Relaxed structures: RuCu2Al

In RuCu2Al, every Al atom was replaced by Ti or Ag. Each began in the structure of RuCu2Al, and the atoms and the lattice relaxed within its symmetry.

RuCu2Al (F-43m), relaxed in LDA (Quantum ESPRESSO):
{"group": "F-43m", "cell": {"a": 5.781}, "sites": [["Al", "4d", 0.25, 0.25, 0.75], ["Cu", "4a", 0, 0, 0], ["Cu", "4c", 0.25, 0.25, 0.25], ["Ru", "4b", 0, 0, 0.5]]}

RuCu2Al (F-43m), relaxed in TM (VASP):
{"group": "F-43m", "cell": {"a": 5.839}, "sites": [["Al", "4d", 0.25, 0.25, 0.75], ["Cu", "4a", 0, 0, 0], ["Cu", "4c", 0.25, 0.25, 0.25], ["Ru", "4b", 0, 0, 0.5]]}

RuCu2Al (F-43m), relaxed in TPSS (VASP):
{"group": "F-43m", "cell": {"a": 5.872}, "sites": [["Al", "4d", 0.25, 0.25, 0.75], ["Cu", "4a", 0, 0, 0], ["Cu", "4c", 0.25, 0.25, 0.25], ["Ru", "4b", 0, 0, 0.5]]}

RuCu2Al (F-43m), relaxed in HSEsol (our DFT code):
{"group": "F-43m", "cell": {"a": 5.819}, "sites": [["Al", "4d", 0.25, 0.25, 0.75], ["Cu", "4a", 0, 0, 0], ["Cu", "4c", 0.25, 0.25, 0.25], ["Ru", "4b", 0, 0, 0.5]]}

RuCu2Ti (F-43m), unstable to distortion according to a learned potential, relaxed in PBEsol (our DFT code):
{"group": "F-43m", "cell": {"a": 5.923}, "sites": [["Cu", "4a", 0, 0, 0], ["Cu", "4c", 0.25, 0.25, 0.25], ["Ru", "4b", 0, 0, 0.5], ["Ti", "4d", 0.25, 0.25, 0.75]]}

RuCu2Ti (F-43m), unstable to distortion according to a learned potential, relaxed in LDA (Quantum ESPRESSO):
{"group": "F-43m", "cell": {"a": 5.861}, "sites": [["Cu", "4a", 0, 0, 0], ["Cu", "4c", 0.25, 0.25, 0.25], ["Ru", "4b", 0, 0, 0.5], ["Ti", "4d", 0.25, 0.25, 0.75]]}

RuCu2Ti (F-43m), unstable to distortion according to a learned potential, relaxed in HSEsol (our DFT code):
{"group": "F-43m", "cell": {"a": 5.911}, "sites": [["Cu", "4a", 0, 0, 0], ["Cu", "4c", 0.25, 0.25, 0.25], ["Ru", "4b", 0, 0, 0.5], ["Ti", "4d", 0.25, 0.25, 0.75]]}

RuCu2Ti (F-43m), unstable to distortion according to a learned potential, relaxed in HSE06 (our DFT code):
{"group": "F-43m", "cell": {"a": 5.969}, "sites": [["Cu", "4a", 0, 0, 0], ["Cu", "4c", 0.25, 0.25, 0.25], ["Ru", "4b", 0, 0, 0.5], ["Ti", "4d", 0.25, 0.25, 0.75]]}

RuCu2Ag (F-43m), spin-polarized, unstable to distortion according to a learned potential, relaxed in PBEsol (our DFT code):
{"group": "F-43m", "cell": {"a": 6.007}, "sites": [["Ag", "4d", 0.25, 0.25, 0.75], ["Cu", "4a", 0, 0, 0], ["Cu", "4c", 0.25, 0.25, 0.25], ["Ru", "4b", 0, 0, 0.5]]}

RuCu2Ag (F-43m), spin-polarized, unstable to distortion according to a learned potential, relaxed in LDA (Quantum ESPRESSO):
{"group": "F-43m", "cell": {"a": 5.939}, "sites": [["Ag", "4d", 0.25, 0.25, 0.75], ["Cu", "4a", 0, 0, 0], ["Cu", "4c", 0.25, 0.25, 0.25], ["Ru", "4b", 0, 0, 0.5]]}

RuCu2Ag (F-43m), spin-polarized, unstable to distortion according to a learned potential, relaxed in TM (VASP):
{"group": "F-43m", "cell": {"a": 6.02}, "sites": [["Ag", "4d", 0.25, 0.25, 0.75], ["Cu", "4a", 0, 0, 0], ["Cu", "4c", 0.25, 0.25, 0.25], ["Ru", "4b", 0, 0, 0.5]]}

RuCu2Ag (F-43m), spin-polarized, unstable to distortion according to a learned potential, relaxed in TPSS (VASP):
{"group": "F-43m", "cell": {"a": 6.052}, "sites": [["Ag", "4d", 0.25, 0.25, 0.75], ["Cu", "4a", 0, 0, 0], ["Cu", "4c", 0.25, 0.25, 0.25], ["Ru", "4b", 0, 0, 0.5]]}

RuCu2Ag (F-43m), spin-polarized, unstable to distortion according to a learned potential, relaxed in HSEsol (our DFT code):
{"group": "F-43m", "cell": {"a": 6.052}, "sites": [["Ag", "4d", 0.25, 0.25, 0.75], ["Cu", "4a", 0, 0, 0], ["Cu", "4c", 0.25, 0.25, 0.25], ["Ru", "4b", 0, 0, 0.5]]}

RuCu2Ag (F-43m), spin-polarized, unstable to distortion according to a learned potential, relaxed in HSE06 (our DFT code):
{"group": "F-43m", "cell": {"a": 6.138}, "sites": [["Ag", "4d", 0.25, 0.25, 0.75], ["Cu", "4a", 0, 0, 0], ["Cu", "4c", 0.25, 0.25, 0.25], ["Ru", "4b", 0, 0, 0.5]]}
